Computed properties of Nb3MoRu2 (Cmmm)

The starting structure is a calculated one from the Alexandria database (agm005708562).

Method
We optimised the atoms and lattice with plane-wave r2SCAN in our DFT code, keeping the symmetry. For comparison we relaxed it with PBEsol (our DFT code).

Computing times, on virtual CPUs of a shared Intel Xeon server
Method | k-points | One run
r2SCAN (our DFT code) | 9×9×12 | 2.6 min on 1 CPU
PBEsol (our DFT code) | 9×9×12 | 65 s on 1 CPU
revTPSS (VASP) | 9×9×12 | not given
MS0 (VASP) | 9×9×12 | not given
HSE06 (our DFT code) | 7×7×10 | 82 s on 6 CPUs
One run is the wall time to compute the 6-atom cell from scratch, at fixed geometry with those k-points, plus any analysis of its bands, orbitals and charges, which differs between methods.

The plasma energy is the unscreened one, from the bands' slopes on the Fermi surface, which was sampled on a fine grid of its own, and not on the k-mesh. It is not the plasmon's energy, which is shifted by transitions between bands. Among metals that have been measured, Drude fits to optical data mostly come within 10% of such values for simple and noble metals. They are up to about 40% lower for transition metals and their compounds, and lower still for strongly correlated ones. The mean over directions is a root mean square. The resistivity is only the part that phonons cause in a perfect, ordered crystal, by the Boltzmann equation with harmonic phonons and no thermal expansion. In tests, half of 74 compounds measured 1.1 to 2 times r2SCAN's value, or 1.2 to 2.1 times PBEsol's, in part from their defects. A quarter measured more, carbides often several times as much, and a few about a third less than was computed. The mean over directions is the inverse of the mean conductivity, and is near a polycrystal's value.

Properties
Formation energy (eV/atom): r2SCAN gives −0.281, PBEsol gives −0.225
Volume per atom (Å³): r2SCAN gives 16.04, PBEsol gives 15.71
Resistivity from phonons at 300 K (mean over directions), in μΩ cm: r2SCAN gives 29.8, PBEsol gives 32.1
Drude plasma energy (mean over directions), in eV: r2SCAN gives 4.48, PBEsol gives 4.56

It has no band gap in r2SCAN, and the states at the Fermi level are mainly Nb d and Ru d. It has none in HSE06 either.

Stability
At 0 K, r2SCAN finds no imaginary vibration in a supercell of 216 atoms.

Structure
data_Nb3MoRu2
_symmetry_space_group_name_H-M 'Cmmm'
_symmetry_Int_Tables_number 65
_cell_length_a 4.48
_cell_length_b 13.479
_cell_length_c 3.187
_cell_angle_alpha 90
_cell_angle_beta 90
_cell_angle_gamma 90
loop_
_atom_site_label
_atom_site_fract_x
_atom_site_fract_y
_atom_site_fract_z
Nb1 0 0 0
Nb2 0 0.3362 0
Mo1 0 0.5 0.5
Ru1 0 0.1695 0.5